Relaxed structures: CoCu

Biaxial strain was applied to CoCu in the (0001) plane. Positive strain is tensile. The atoms and the rest of the lattice relaxed, so that the only stress is the imposed one.

CoCu (P3m1), spin-polarized, relaxed in PBE (GPAW):
{"group": "P3m1", "cell": {"a": 2.51, "c": 16.862}, "sites": [["Co", "1b", "1/3", "2/3", 0.0629], ["Co", "1b", "1/3", "2/3", 0.5579], ["Co", "1b", "1/3", "2/3", 0.8108], ["Co", "1c", "2/3", "1/3", 0.4424], ["Cu", "1b", "1/3", "2/3", 0.3159], ["Cu", "1c", "2/3", "1/3", 0.1885], ["Cu", "1c", "2/3", "1/3", 0.6849], ["Cu", "1c", "2/3", "1/3", 0.9368]]}

CoCu (P3m1), -1% biaxial strain in the (0001) plane, spin-polarized, relaxed in PBE (GPAW):
{"group": "P3m1", "cell": {"a": 2.485, "c": 16.963}, "sites": [["Co", "1b", "1/3", "2/3", 0.0629], ["Co", "1b", "1/3", "2/3", 0.5579], ["Co", "1b", "1/3", "2/3", 0.8107], ["Co", "1c", "2/3", "1/3", 0.4424], ["Cu", "1b", "1/3", "2/3", 0.3159], ["Cu", "1c", "2/3", "1/3", 0.1885], ["Cu", "1c", "2/3", "1/3", 0.6848], ["Cu", "1c", "2/3", "1/3", 0.9368]]}

CoCu (P3m1), -0.5% biaxial strain in the (0001) plane, spin-polarized, relaxed in PBE (GPAW):
{"group": "P3m1", "cell": {"a": 2.498, "c": 16.912}, "sites": [["Co", "1b", "1/3", "2/3", 0.0629], ["Co", "1b", "1/3", "2/3", 0.5579], ["Co", "1b", "1/3", "2/3", 0.8107], ["Co", "1c", "2/3", "1/3", 0.4424], ["Cu", "1b", "1/3", "2/3", 0.3159], ["Cu", "1c", "2/3", "1/3", 0.1885], ["Cu", "1c", "2/3", "1/3", 0.6849], ["Cu", "1c", "2/3", "1/3", 0.9368]]}

CoCu (P3m1), +0.5% biaxial strain in the (0001) plane, spin-polarized, relaxed in PBE (GPAW):
{"group": "P3m1", "cell": {"a": 2.523, "c": 16.811}, "sites": [["Co", "1b", "1/3", "2/3", 0.0629], ["Co", "1b", "1/3", "2/3", 0.5579], ["Co", "1b", "1/3", "2/3", 0.8108], ["Co", "1c", "2/3", "1/3", 0.4424], ["Cu", "1b", "1/3", "2/3", 0.3159], ["Cu", "1c", "2/3", "1/3", 0.1885], ["Cu", "1c", "2/3", "1/3", 0.6849], ["Cu", "1c", "2/3", "1/3", 0.9368]]}

CoCu (P3m1), +1% biaxial strain in the (0001) plane, spin-polarized, relaxed in PBE (GPAW):
{"group": "P3m1", "cell": {"a": 2.535, "c": 16.761}, "sites": [["Co", "1b", "1/3", "2/3", 0.0629], ["Co", "1b", "1/3", "2/3", 0.5579], ["Co", "1b", "1/3", "2/3", 0.8108], ["Co", "1c", "2/3", "1/3", 0.4424], ["Cu", "1b", "1/3", "2/3", 0.3159], ["Cu", "1c", "2/3", "1/3", 0.1885], ["Cu", "1c", "2/3", "1/3", 0.6849], ["Cu", "1c", "2/3", "1/3", 0.9368]]}

CoCu (P3m1), +1% biaxial strain in the (0001) plane, other dimensions held, spin-polarized, relaxed in PBE (GPAW):
{"group": "P3m1", "cell": {"a": 2.535, "c": 16.862}, "sites": [["Co", "1b", "1/3", "2/3", 0.0629], ["Co", "1b", "1/3", "2/3", 0.5577], ["Co", "1b", "1/3", "2/3", 0.8107], ["Co", "1c", "2/3", "1/3", 0.4425], ["Cu", "1b", "1/3", "2/3", 0.316], ["Cu", "1c", "2/3", "1/3", 0.1885], ["Cu", "1c", "2/3", "1/3", 0.6848], ["Cu", "1c", "2/3", "1/3", 0.9368]]}
